Computed properties of RbLaSi2O6 (P4/mmm)

This crystal was modelled from RbLaSn2O6 (P4/mmm; itself made from BaTiO3 by substitution) by replacing Sn by Si.

How was it computed?
We optimised the atoms and lattice with plane-wave PBEsol in Quantum ESPRESSO, keeping the symmetry. For comparison we relaxed it with the machine-learned potential MACE-MPA-0.

Computing times, on virtual CPUs of a shared server
Method | k-points | One run
PBEsol (Quantum ESPRESSO) | 8×8×4 | 1.9 min on 6 CPUs
MACE-MPA-0 | n/a | under 1 s on 1 CPU
One run is the wall time to compute the 10-atom cell from scratch, at fixed geometry with those k-points, plus any analysis of its bands, orbitals and charges, which differs between methods.

A machine-learned potential finds that this structure, once disturbed, distorts and gains at least 31 meV per atom.

Where are the atoms?
The crystal is tetragonal (P4/mmm). Its primitive cell in fractional coordinates:
a, b, c = 3.701, 3.701, 7.381 Å; α, β, γ = 90°, 90°, 90°
O 0 0 0
O 0.5 0 0.7653
O 0 0.5 0.7653
O 0 0 0.5
O 0.5 0 0.2347
O 0 0.5 0.2347
Rb 0.5 0.5 0.5
Si 0 0 0.738
Si 0 0 0.262
La 0.5 0.5 0

What does the calculation predict?
Property | PBEsol | MACE-MPA-0
Band gap (eV) | 2.56 | n/a
Formation energy (eV/atom) | −2.670 | −2.639
Volume per atom (Å³) | 10.11 | 10.53
Bulk modulus (GPa) | n/a | 198

In PBEsol the gap is indirect.

What is known of its stability?
At 0 K, MACE-MPA-0 finds it unstable, with imaginary vibration in a supercell of 40 atoms (down to 246i cm⁻¹).